Relaxed structures: SiO2

The crystal structure of SiO2 was changed from P213 to P6222 or P41212. The composition was held, and the atoms and the lattice relaxed within each structure's symmetry.

SiO2 (P213), relaxed in PBEsol (VASP):
{"group": "P2_13", "cell": {"a": 7.174}, "sites": [["O", "4a", 0.1492, 0.1492, 0.1492], ["O", "12b", 0.0477, 0.6396, 0.6595], ["Si", "4a", 0.0197, 0.0197, 0.0197], ["Si", "4a", 0.2211, 0.7211, 0.7789]]}

SiO2 (P213), relaxed in r2SCAN+rVV10 (our DFT code):
{"group": "P2_13", "cell": {"a": 6.975}, "sites": [["O", "4a", 0.1572, 0.1572, 0.1572], ["O", "12b", 0.0256, 0.6381, 0.6706], ["Si", "4a", 0.0249, 0.0249, 0.0249], ["Si", "4a", 0.2101, 0.7101, 0.7899]]}

SiO2 (P213), relaxed in LDA (SIESTA):
{"group": "P2_13", "cell": {"a": 6.732}, "sites": [["O", "4a", 0.1676, 0.1676, 0.1676], ["O", "12b", 0.0052, 0.1325, 0.8136], ["Si", "4a", 0.0306, 0.0306, 0.0306], ["Si", "4a", 0.1944, 0.6944, 0.8056]]}

SiO2 (P6222), unstable to distortion according to a learned potential, relaxed in r2SCAN+rVV10 (our DFT code):
{"group": "P6_222", "cell": {"a": 5.049, "c": 5.534}, "sites": [["O", "6j", 0.2076, 0.4152, 0.5], ["Si", "3c", 0, 0.5, "2/3"]]}

SiO2 (P41212), relaxed in LDA (SIESTA):
{"group": "P4_12_12", "cell": {"a": 4.73, "c": 6.408}, "sites": [["O", "8b", 0.1616, 0.2253, 0.7924], ["Si", "4a", 0.1717, 0.8283, 0.25]]}
